Monoclinic NaCd2InS4 from first principles

NaCd2InS4 was derived from AgCd2InS4 (Cm) by replacing Ag by Na.

r2SCAN: meta-GGA DFT (VASP), gave the structure
HSE06: hybrid DFT (VASP), at the r2SCAN geometry
PBEsol: plane-wave DFT (GPAW), relaxed for itself

Computing times, on virtual CPUs of a shared Intel Xeon server
Method | k-points | One run
r2SCAN (VASP) | 6×4×6 | not given
PBEsol (GPAW) | 6×4×6 | 4.5 min on 2 CPUs
HSE12 (VASP) | 3×2×3 | not given
HSE06 (VASP) | 3×2×3 | not given
One run is the wall time to compute the 8-atom cell from scratch, at fixed geometry with those k-points, plus any analysis of its bands, orbitals and charges, which differs between methods.

The formation energy's elemental references include the S8 molecule. Optical values are for the mean permittivity over polarisations, from direct transitions, broadened by 0.1 eV or more, and lack excitons, local fields and phonons. They have a k-mesh of their own (10×6×10), which can leave them a few per cent off. For HSE06 they come from the transitions of r2SCAN, all moved by the difference between the direct gaps, which can jump by a few tenths of an eV where that gap changes its k-point or its bands. The onset of absorption is not the band gap. In tests on known crystals, it was typically 23% too low in PBEsol and 8% too low in r2SCAN, but 9% too high with the hybrid HSE06. In tests on transparent crystals, the index at 589 nm was typically 11% too high in PBEsol and 6% too high in r2SCAN, and 3 or 4% off with the hybrid HSE06.

data_NaCd2InS4
_symmetry_space_group_name_H-M 'Cm'
_symmetry_Int_Tables_number 8
_cell_length_a 15.285
_cell_length_b 4.144
_cell_length_c 7.411
_cell_angle_alpha 90
_cell_angle_beta 117.57
_cell_angle_gamma 90
loop_
_atom_site_label
_atom_site_fract_x
_atom_site_fract_y
_atom_site_fract_z
S1 0.1953 0 0.1904
S2 0.4288 0 0.7585
S3 0.6824 0 0.6912
S4 0.9467 0 0.3007
Na1 0.0008 0 0.002
Cd1 0.2435 0 0.5632
Cd2 0.7535 0 0.0912
In1 0.4957 0 0.5222

Na has 4 S at 2.63 to 2.70 Å; Cd has 4 S at 2.50 to 2.64 Å; In has 4 S at 2.40 to 2.53 Å.

At 0 K, the machine-learned potential MACE-MPA-0 finds no imaginary vibration in a supercell of 16 atoms.

Property | r2SCAN | HSE06 | PBEsol
Band gap (eV) | 1.65 | 2.27 | 1.14
Formation energy (eV/atom) | −0.897 | n/a | −0.718
Volume per atom (Å³) | 26.01 | n/a | 25.37
Onset of strong absorption (10 per μm), in eV | 3.22 | 3.69 | 2.74
Reflectance at 589 nm (%) | 17.2 | 15.8 | 20.2
Refractive index at 589 nm | 2.41 | 2.32 | 2.61

In r2SCAN the gap is direct; the valence edge is mainly S p; the conduction edge is mainly S s, In s and Cd s.